Relaxed structures: YSc2N3

In YSc2N3, every Sc atom was replaced by Al or Ga. Each began in the structure of YSc2N3, and the atoms and the lattice relaxed within its symmetry.

YSc2N3 (Cmcm), relaxed in PBE (our DFT code):
{"group": "Cmcm", "cell": {"a": 4.671, "b": 13.913, "c": 4.671}, "sites": [["N", "4c", 0, 0.0904, 0.25], ["N", "4c", 0, 0.2555, 0.75], ["N", "4c", 0, 0.4169, 0.25], ["Sc", "4c", 0, 0.2499, 0.25], ["Sc", "4c", 0, 0.414, 0.75], ["Y", "4c", 0, 0.0854, 0.75]]}

YAl2N3 (Cmcm), unstable to distortion according to a learned potential, relaxed in PBE (our DFT code):
{"group": "Cmcm", "cell": {"a": 4.595, "b": 12.578, "c": 4.579}, "sites": [["Al", "4c", 0, 0.2521, 0.75], ["Al", "4c", 0, 0.4187, 0.25], ["N", "4c", 0, 0.0975, 0.75], ["N", "4c", 0, 0.2671, 0.25], ["N", "4c", 0, 0.4192, 0.75], ["Y", "4c", 0, 0.0896, 0.25]]}

YAl2N3 (Cmcm), unstable to distortion according to a learned potential, relaxed in r2SCAN (our DFT code):
{"group": "Cmcm", "cell": {"a": 4.569, "b": 12.521, "c": 4.546}, "sites": [["Al", "4c", 0, 0.2523, 0.75], ["Al", "4c", 0, 0.4182, 0.25], ["N", "4c", 0, 0.0983, 0.75], ["N", "4c", 0, 0.267, 0.25], ["N", "4c", 0, 0.4195, 0.75], ["Y", "4c", 0, 0.0892, 0.25]]}

YGa2N3 (Cmcm), unstable to distortion according to a learned potential, relaxed in r2SCAN (our DFT code):
{"group": "Cmcm", "cell": {"a": 4.67, "b": 12.624, "c": 4.69}, "sites": [["Ga", "4c", 0, 0.2507, 0.25], ["Ga", "4c", 0, 0.4199, 0.75], ["N", "4c", 0, 0.0942, 0.25], ["N", "4c", 0, 0.2674, 0.75], ["N", "4c", 0, 0.4178, 0.25], ["Y", "4c", 0, 0.0909, 0.75]]}

YGa2N3 (Cmcm), unstable to distortion according to a learned potential, relaxed in PBEsol (SIESTA):
{"group": "Cmcm", "cell": {"a": 4.645, "b": 12.752, "c": 4.665}, "sites": [["Ga", "4c", 0, 0.2499, 0.25], ["Ga", "4c", 0, 0.4198, 0.75], ["N", "4c", 0, 0.0923, 0.25], ["N", "4c", 0, 0.2666, 0.75], ["N", "4c", 0, 0.4174, 0.25], ["Y", "4c", 0, 0.091, 0.75]]}

YGa2N3 (Cmcm), held on the lattice of YSc2N3, relaxed in PBE (our DFT code):
{"group": "Cmcm", "cell": {"a": 4.671, "b": 13.913, "c": 4.671}, "sites": [["Ga", "4c", 0, 0.2484, 0.25], ["Ga", "4c", 0, 0.3977, 0.75], ["N", "4c", 0, 0.093, 0.25], ["N", "4c", 0, 0.2583, 0.75], ["N", "4c", 0, 0.3961, 0.25], ["Y", "4c", 0, 0.0895, 0.75]]}

YGa2N3 (Cmcm), held on the lattice of YSc2N3, relaxed in r2SCAN (our DFT code):
{"group": "Cmcm", "cell": {"a": 4.659, "b": 13.872, "c": 4.658}, "sites": [["Ga", "4c", 0, 0.2484, 0.75], ["Ga", "4c", 0, 0.3954, 0.25], ["N", "4c", 0, 0.0951, 0.75], ["N", "4c", 0, 0.2577, 0.25], ["N", "4c", 0, 0.3947, 0.75], ["Y", "4c", 0, 0.0894, 0.25]]}
